Relaxed structures: SnGeO4

A uniaxial stress strained a sheet of SnGeO4 along a shortest lattice vector. Positive strain is tensile. The atoms and the rest of the lattice relaxed, so that the only stress is the imposed one.

A sheet of SnGeO4, -1.6% uniaxial strain along a shortest lattice vector, relaxed in PBEsol (GPAW):
6
Lattice="2.9826 0 0 0 5.2826 0 0 0 15.4061" pbc="T T F"
O 1.491 0.991 6.694
O 0 3.433 6.715
Sn 0 0 7.703
Ge 1.491 2.641 7.703
O 0 1.85 8.691
O 1.491 4.291 8.712

A sheet of SnGeO4, -0.8% uniaxial strain along a shortest lattice vector, relaxed in PBEsol (GPAW):
6
Lattice="3.0068 0 0 0 5.2711 0 0 0 15.4061" pbc="T T F"
O 1.503 0.988 6.699
O 0 3.426 6.717
Sn 0 0 7.703
Ge 1.503 2.636 7.703
O 0 1.845 8.689
O 1.503 4.283 8.707

A sheet of SnGeO4, +0.8% uniaxial strain along a shortest lattice vector, relaxed in PBEsol (GPAW):
6
Lattice="3.0553 0 0 0 5.2484 0 0 0 15.4061" pbc="T T F"
O 1.528 0.983 6.71
O 0 3.412 6.721
Sn 0 0 7.703
Ge 1.528 2.624 7.703
O 0 1.837 8.685
O 1.528 4.266 8.696

A sheet of SnGeO4, +1.6% uniaxial strain along a shortest lattice vector, relaxed in PBEsol (GPAW):
6
Lattice="3.0796 0 0 0 5.2366 0 0 0 15.4061" pbc="T T F"
O 1.54 0.98 6.715
O 0 3.405 6.723
Sn 0 0 7.703
Ge 1.54 2.618 7.703
O 0 1.832 8.683
O 1.54 4.256 8.691

A sheet of SnGeO4, +1.6% uniaxial strain along a shortest lattice vector, other dimensions held, relaxed in PBEsol (GPAW):
6
Lattice="3.0796 0 0 0 5.2591 0 0 0 15.4061" pbc="T T F"
O 1.54 0.985 6.718
O 0 3.42 6.726
Sn 0 0 7.703
Ge 1.54 2.63 7.703
O 0 1.839 8.68
O 1.54 4.275 8.688
